Relaxed structures: Nb3Si2

In Nb3Si2, one Nb atom in 18 (6-fold site) was replaced by Sc, Mn or Zr. All runs used one cell of 30 atoms, in which the atoms and the lattice relaxed.

Nb3Si2 (P4/mbm), relaxed in HSEsol:
{"group": "P4/mbm", "cell": {"a": 6.665, "c": 3.478}, "sites": [["Nb", "2a", 0, 0, 0], ["Nb", "4h", 0.1718, 0.6718, 0.5], ["Si", "4g", 0.1278, 0.3722, 0]]}

Sc substituting for Nb (6-fold site) in Nb3Si2 (P4/mbm), 1 in 18, relaxed in r2SCAN:
{"group": "Amm2", "cell": {"a": 10.548, "b": 9.523, "c": 9.549}, "sites": [["Nb", "2a", 0, 0, 0.3263], ["Nb", "4c", 0.3338, 0, 0.327], ["Nb", "4c", 0.3345, 0, 0.6718], ["Nb", "4d", 0, 0.1709, 0.0019], ["Nb", "4e", 0.5, 0.25, 0.7498], ["Nb", "8f", 0.17, 0.2491, 0.25], ["Nb", "8f", 0.3347, 0.1717, 0], ["Sc", "2a", 0, 0, 0.6728], ["Si", "2b", 0.5, 0, 0.1271], ["Si", "2b", 0.5, 0, 0.873], ["Si", "4c", 0.168, 0, 0.1266], ["Si", "4c", 0.1687, 0, 0.8742], ["Si", "4e", 0.5, 0.1268, 0.4994], ["Si", "8f", 0.1676, 0.1273, 0.4999]]}

Sc substituting for Nb (6-fold site) in Nb3Si2 (P4/mbm), 1 in 18, relaxed in PBEsol:
{"group": "Amm2", "cell": {"a": 10.451, "b": 9.482, "c": 9.507}, "sites": [["Nb", "2a", 0, 0, 0.3268], ["Nb", "4c", 0.3336, 0, 0.3274], ["Nb", "4c", 0.3344, 0, 0.6714], ["Nb", "4d", 0, 0.1705, 0.0017], ["Nb", "4e", 0.5, 0.2499, 0.7499], ["Nb", "8f", 0.1698, 0.2491, 0.25], ["Nb", "8f", 0.3345, 0.1712, 0], ["Sc", "2a", 0, 0, 0.6726], ["Si", "2b", 0.5, 0, 0.1277], ["Si", "2b", 0.5, 0, 0.8724], ["Si", "4c", 0.1679, 0, 0.1271], ["Si", "4c", 0.1685, 0, 0.8733], ["Si", "4e", 0.5, 0.1275, 0.4994], ["Si", "8f", 0.1673, 0.1278, 0.4999]]}

Sc substituting for Nb (6-fold site) in Nb3Si2 (P4/mbm), 1 in 18, relaxed in HSE06:
{"group": "Amm2", "cell": {"a": 10.522, "b": 9.48, "c": 9.506}, "sites": [["Nb", "2a", 0, 0, 0.3264], ["Nb", "4c", 0.3339, 0, 0.3268], ["Nb", "4c", 0.3347, 0, 0.672], ["Nb", "4d", 0, 0.171, 0.0022], ["Nb", "4e", 0.5, 0.25, 0.7498], ["Nb", "8f", 0.1701, 0.249, 0.25], ["Nb", "8f", 0.3348, 0.1718, 0.9998], ["Sc", "2a", 0, 0, 0.6726], ["Si", "2b", 0.5, 0, 0.1276], ["Si", "2b", 0.5, 0, 0.8726], ["Si", "4c", 0.1682, 0, 0.1271], ["Si", "4c", 0.1687, 0, 0.8737], ["Si", "4e", 0.5, 0.1273, 0.4994], ["Si", "8f", 0.1677, 0.1278, 0.5]]}

Sc substituting for Nb (6-fold site) in Nb3Si2 (P4/mbm), 1 in 18, relaxed in HSEsol:
{"group": "Amm2", "cell": {"a": 10.446, "b": 9.436, "c": 9.46}, "sites": [["Nb", "2a", 0, 0, 0.3265], ["Nb", "4c", 0.3338, 0, 0.3269], ["Nb", "4c", 0.3346, 0, 0.6719], ["Nb", "4d", 0, 0.171, 0.0021], ["Nb", "4e", 0.5, 0.25, 0.7498], ["Nb", "8f", 0.17, 0.249, 0.25], ["Nb", "8f", 0.3347, 0.1718, 0.9998], ["Sc", "2a", 0, 0, 0.6726], ["Si", "2b", 0.5, 0, 0.1276], ["Si", "2b", 0.5, 0, 0.8726], ["Si", "4c", 0.1681, 0, 0.1271], ["Si", "4c", 0.1686, 0, 0.8735], ["Si", "4e", 0.5, 0.1274, 0.4994], ["Si", "8f", 0.1676, 0.1278, 0.5]]}

Mn substituting for Nb (6-fold site) in Nb3Si2 (P4/mbm), 1 in 18, spin-polarized, relaxed in r2SCAN:
{"group": "Amm2", "cell": {"a": 10.459, "b": 9.534, "c": 9.505}, "sites": [["Mn", "2a", 0, 0, 0.6609], ["Nb", "2a", 0, 0, 0.3246], ["Nb", "4c", 0.3332, 0, 0.3296], ["Nb", "4c", 0.3334, 0, 0.673], ["Nb", "4d", 0, 0.171, 0.0049], ["Nb", "4e", 0.5, 0.2499, 0.2501], ["Nb", "8f", 0.1656, 0.2499, 0.751], ["Nb", "8f", 0.3326, 0.1717, 0.9993], ["Si", "2b", 0.5, 0, 0.1276], ["Si", "2b", 0.5, 0, 0.8739], ["Si", "4c", 0.1588, 0, 0.8679], ["Si", "4c", 0.1691, 0, 0.1261], ["Si", "4e", 0.5, 0.1273, 0.5004], ["Si", "8f", 0.1648, 0.126, 0.502]]}

Mn substituting for Nb (6-fold site) in Nb3Si2 (P4/mbm), 1 in 18, spin-polarized, relaxed in PBEsol:
{"group": "Amm2", "cell": {"a": 10.325, "b": 9.503, "c": 9.458}, "sites": [["Mn", "2a", 0, 0, 0.6532], ["Nb", "2a", 0, 0, 0.3252], ["Nb", "4c", 0.3324, 0, 0.6732], ["Nb", "4c", 0.333, 0, 0.3312], ["Nb", "4d", 0, 0.1706, 0.0061], ["Nb", "4e", 0.5, 0.2498, 0.2503], ["Nb", "8f", 0.164, 0.25, 0.7516], ["Nb", "8f", 0.3318, 0.1712, 0.9989], ["Si", "2b", 0.5, 0, 0.1282], ["Si", "2b", 0.5, 0, 0.8735], ["Si", "4c", 0.1541, 0, 0.8645], ["Si", "4c", 0.1692, 0, 0.1267], ["Si", "4e", 0.5, 0.128, 0.5012], ["Si", "8f", 0.1635, 0.1262, 0.5029]]}

Mn substituting for Nb (6-fold site) in Nb3Si2 (P4/mbm), 1 in 18, spin-polarized, relaxed in HSE06:
{"group": "Amm2", "cell": {"a": 10.458, "b": 9.49, "c": 9.473}, "sites": [["Mn", "2a", 0, 0, 0.6649], ["Nb", "2a", 0, 0, 0.3244], ["Nb", "4c", 0.3336, 0, 0.3289], ["Nb", "4c", 0.3338, 0, 0.6727], ["Nb", "4d", 0, 0.1714, 0.005], ["Nb", "4e", 0.5, 0.2499, 0.2498], ["Nb", "8f", 0.1671, 0.2499, 0.2506], ["Nb", "8f", 0.3334, 0.1718, 0.9994], ["Si", "2b", 0.5, 0, 0.128], ["Si", "2b", 0.5, 0, 0.8732], ["Si", "4c", 0.1617, 0, 0.8694], ["Si", "4c", 0.1694, 0, 0.1268], ["Si", "4e", 0.5, 0.1277, 0.4999], ["Si", "8f", 0.1659, 0.1269, 0.501]]}

Mn substituting for Nb (6-fold site) in Nb3Si2 (P4/mbm), 1 in 18, spin-polarized, relaxed in HSEsol:
{"group": "Amm2", "cell": {"a": 10.381, "b": 9.446, "c": 9.425}, "sites": [["Mn", "2a", 0, 0, 0.6644], ["Nb", "2a", 0, 0, 0.3244], ["Nb", "4c", 0.3335, 0, 0.3291], ["Nb", "4c", 0.3336, 0, 0.6728], ["Nb", "4d", 0, 0.1714, 0.005], ["Nb", "4e", 0.5, 0.2499, 0.2498], ["Nb", "8f", 0.1669, 0.2499, 0.2507], ["Nb", "8f", 0.3332, 0.1719, 0.9994], ["Si", "2b", 0.5, 0, 0.128], ["Si", "2b", 0.5, 0, 0.8732], ["Si", "4c", 0.161, 0, 0.8689], ["Si", "4c", 0.1694, 0, 0.1267], ["Si", "4e", 0.5, 0.1277, 0.5], ["Si", "8f", 0.1656, 0.1268, 0.5013]]}

Zr substituting for Nb (6-fold site) in Nb3Si2 (P4/mbm), 1 in 18, relaxed in r2SCAN:
{"group": "Amm2", "cell": {"a": 10.57, "b": 9.518, "c": 9.556}, "sites": [["Nb", "2a", 0, 0, 0.3269], ["Nb", "4c", 0.3341, 0, 0.3268], ["Nb", "4c", 0.3347, 0, 0.6717], ["Nb", "4d", 0, 0.1708, 0.0008], ["Nb", "4e", 0.5, 0.2499, 0.7501], ["Nb", "8f", 0.1699, 0.2494, 0.2499], ["Nb", "8f", 0.3349, 0.1713, 0.0003], ["Si", "2b", 0.5, 0, 0.1272], ["Si", "2b", 0.5, 0, 0.8729], ["Si", "4c", 0.1672, 0, 0.1273], ["Si", "4c", 0.1702, 0, 0.8754], ["Si", "4e", 0.5, 0.127, 0.4995], ["Si", "8f", 0.1685, 0.128, 0.4989], ["Zr", "2a", 0, 0, 0.6735]]}

Zr substituting for Nb (6-fold site) in Nb3Si2 (P4/mbm), 1 in 18, relaxed in PBEsol:
{"group": "Amm2", "cell": {"a": 10.473, "b": 9.478, "c": 9.514}, "sites": [["Nb", "2a", 0, 0, 0.3277], ["Nb", "4c", 0.3339, 0, 0.3273], ["Nb", "4c", 0.3346, 0, 0.671], ["Nb", "4d", 0, 0.1704, 0.0007], ["Nb", "4e", 0.5, 0.2499, 0.7501], ["Nb", "8f", 0.1698, 0.2494, 0.2499], ["Nb", "8f", 0.3348, 0.1709, 0.0004], ["Si", "2b", 0.5, 0, 0.1278], ["Si", "2b", 0.5, 0, 0.8722], ["Si", "4c", 0.1671, 0, 0.1278], ["Si", "4c", 0.1702, 0, 0.8747], ["Si", "4e", 0.5, 0.1276, 0.4996], ["Si", "8f", 0.1684, 0.1286, 0.4989], ["Zr", "2a", 0, 0, 0.6733]]}

Zr substituting for Nb (6-fold site) in Nb3Si2 (P4/mbm), 1 in 18, relaxed in HSE06:
{"group": "Amm2", "cell": {"a": 10.544, "b": 9.474, "c": 9.512}, "sites": [["Nb", "2a", 0, 0, 0.3267], ["Nb", "4c", 0.3341, 0, 0.3265], ["Nb", "4c", 0.3348, 0, 0.672], ["Nb", "4d", 0, 0.1708, 0.0007], ["Nb", "4e", 0.5, 0.2499, 0.7502], ["Nb", "8f", 0.17, 0.2493, 0.25], ["Nb", "8f", 0.3349, 0.1714, 0.0002], ["Si", "2b", 0.5, 0, 0.1277], ["Si", "2b", 0.5, 0, 0.8725], ["Si", "4c", 0.1673, 0, 0.1278], ["Si", "4c", 0.1701, 0, 0.875], ["Si", "4e", 0.5, 0.1275, 0.4996], ["Si", "8f", 0.1685, 0.1285, 0.4989], ["Zr", "2a", 0, 0, 0.6734]]}

Zr substituting for Nb (6-fold site) in Nb3Si2 (P4/mbm), 1 in 18, relaxed in HSEsol:
{"group": "Amm2", "cell": {"a": 10.471, "b": 9.429, "c": 9.467}, "sites": [["Nb", "2a", 0, 0, 0.3268], ["Nb", "4c", 0.3341, 0, 0.3266], ["Nb", "4c", 0.3348, 0, 0.6719], ["Nb", "4d", 0, 0.1708, 0.0007], ["Nb", "4e", 0.5, 0.2499, 0.7502], ["Nb", "8f", 0.1699, 0.2494, 0.2499], ["Nb", "8f", 0.3349, 0.1714, 0.0002], ["Si", "2b", 0.5, 0, 0.1277], ["Si", "2b", 0.5, 0, 0.8725], ["Si", "4c", 0.1673, 0, 0.1278], ["Si", "4c", 0.1701, 0, 0.8749], ["Si", "4e", 0.5, 0.1275, 0.4996], ["Si", "8f", 0.1685, 0.1285, 0.4989], ["Zr", "2a", 0, 0, 0.6734]]}
